Sn3Zn3Te5Se (Cm)

Sn3Zn3Te5Se was derived from PbZnSe2 (R3m; itself made from InSe by substitution) by replacing 83.3% of the Se by Te in an ordered pattern, then replacing Pb by Sn.

We optimised the atoms and lattice with plane-wave r2SCAN+rVV10 in our DFT code, keeping the symmetry. We then ran the hybrid HSE06 (VASP) and the hybrid SCAN0 (VASP) on the result. For comparison we relaxed it with rVV10 (our DFT code).

Computing times, on virtual CPUs of a shared AMD EPYC server
Method | k-points | One run
r2SCAN+rVV10 (our DFT code) | 4×4×3 | 70 s on 2 CPUs
rVV10 (our DFT code) | 4×4×3 | 77 s on 1 CPU
SCAN (VASP) | 4×4×3 | not given
SCAN0 (VASP) | 2×2×2 | not given
HSE06 (VASP) | 2×2×2 | not given
One run is the wall time to compute the 12-atom cell from scratch, at fixed geometry with those k-points, plus any analysis of its bands, orbitals and charges, which differs between methods. Semilocal runs correct the energies, forces and stresses of HSE06 (VASP) for a coarse k-mesh, and a single run's time leaves them out.

Spin-orbit coupling is left out of the properties listed below, though the crystal holds Te. SCAN0 is a global hybrid on the meta-GGA SCAN. SCAN0 typically makes a semiconductor's gap 0.7 eV too wide. The HSE06 k-mesh is coarse, which can put its gap about 0.05 eV off.

data_Sn3Zn3Te5Se
_symmetry_space_group_name_H-M 'Cm'
_symmetry_Int_Tables_number 8
_cell_length_a 7.25
_cell_length_b 12.556
_cell_length_c 8.663
_cell_angle_alpha 90
_cell_angle_beta 106.11
_cell_angle_gamma 90
loop_
_atom_site_label
_atom_site_fract_x
_atom_site_fract_y
_atom_site_fract_z
Zn1 0.4616 0.3424 0.3596
Zn2 0.4359 0 0.3616
Te1 0.9447 0 0.8285
Te2 0.4468 0.1662 0.8404
Te3 0.1485 0.333 0.4467
Se1 0.1478 0 0.4453
Sn1 0.3464 0.3363 0.0294
Sn2 0.3383 0 0.0317

At 0 K, r2SCAN+rVV10 finds no imaginary vibration at the zone centre.

Property | Method and value
Band gap (eV) | r2SCAN+rVV10 gives 0.29, HSE06 gives 0.54, rVV10 gives 0.15, SCAN0 gives 1.22
Formation energy (eV/atom) | r2SCAN+rVV10 gives −0.330, rVV10 gives −0.283
Volume per atom (Å³) | r2SCAN+rVV10 gives 31.57, rVV10 gives 33.03
Bulk modulus (GPa) | rVV10 gives 25
Harmonic-mean hole mass (m_e) | HSE06 gives 0.21
Shear modulus (GPa) | rVV10 gives 12

VdW-DF2 in the program VASP disagrees on the volume per atom, giving 37.20 Å³.